Relaxed structures: GaSc3N4

The amount of Si in GaSc3N4 was varied, by putting it in place of one N atom (next to 6 Sc) in cells of 32, 16 and 8 atoms. In each cell the atoms and the lattice relaxed.

GaSc3N4 (P4/mmm), relaxed in PBE (Quantum ESPRESSO):
{"group": "P4/mmm", "cell": {"a": 3.164, "c": 8.896}, "sites": [["Ga", "1b", 0, 0, 0.5], ["N", "1c", 0.5, 0.5, 0], ["N", "1d", 0.5, 0.5, 0.5], ["N", "2g", 0, 0, 0.2548], ["Sc", "1a", 0, 0, 0], ["Sc", "2h", 0.5, 0.5, 0.2565]]}

Si substituting for N (next to 6 Sc) in GaSc3N4 (P4/mmm), 6.25% Si, spin-polarized, relaxed in PBE (Quantum ESPRESSO):
{"group": "Imm2", "cell": {"a": 6.472, "b": 17.966, "c": 6.496}, "sites": [["Ga", "8e", 0.2481, 0.25, 0.2189], ["N", "2a", 0, 0, 0.002], ["N", "2b", 0, 0.5, 0.0031], ["N", "2b", 0, 0.5, 0.5022], ["N", "4d", 0, 0.2499, 0.0246], ["N", "4d", 0, 0.2518, 0.5278], ["N", "8e", 0.247, 0.3693, 0.2579], ["N", "8e", 0.2479, 0.3699, 0.753], ["Sc", "4c", 0.2341, 0.5, 0.2663], ["Sc", "4c", 0.2357, 0.5, 0.7354], ["Sc", "4d", 0, 0.1289, 0.9935], ["Sc", "4d", 0, 0.1383, 0.4914], ["Sc", "4d", 0, 0.3681, 0.4982], ["Sc", "4d", 0, 0.3713, 0.9984], ["Si", "2a", 0, 0, 0.5033]]}

Si substituting for N (next to 6 Sc) in GaSc3N4 (P4/mmm), 12.5% Si, relaxed in PBE (Quantum ESPRESSO):
{"group": "Fmm2", "cell": {"a": 6.729, "b": 17.707, "c": 6.814}, "sites": [["Ga", "8b", 0.25, 0.25, 0.2034], ["N", "4a", 0, 0, 0.0081], ["N", "8c", 0, 0.2442, 0.0446], ["N", "16e", 0.2497, 0.1334, 0.7644], ["Sc", "8c", 0, 0.1265, 0.9788], ["Sc", "8c", 0, 0.1437, 0.474], ["Sc", "8d", 0.2426, 0, 0.2472], ["Si", "4a", 0, 0, 0.5072]]}

Si substituting for N (next to 6 Sc) in GaSc3N4 (P4/mmm), 25% Si, relaxed in PBE (Quantum ESPRESSO):
8
Lattice="3.0933 0 0.2406 0 3.1291 0 0.6599 0 11.3435" pbc="T T T"
Si 0.93 1.552 0.742
Sc 2.275 1.552 3.391
N 0.691 3.116 3.566
Ga 0.646 3.116 5.514
N 2.032 1.552 5.888
Sc 1.912 1.552 7.98
N 3.424 3.116 8.509
Sc 3.262 3.116 10.626
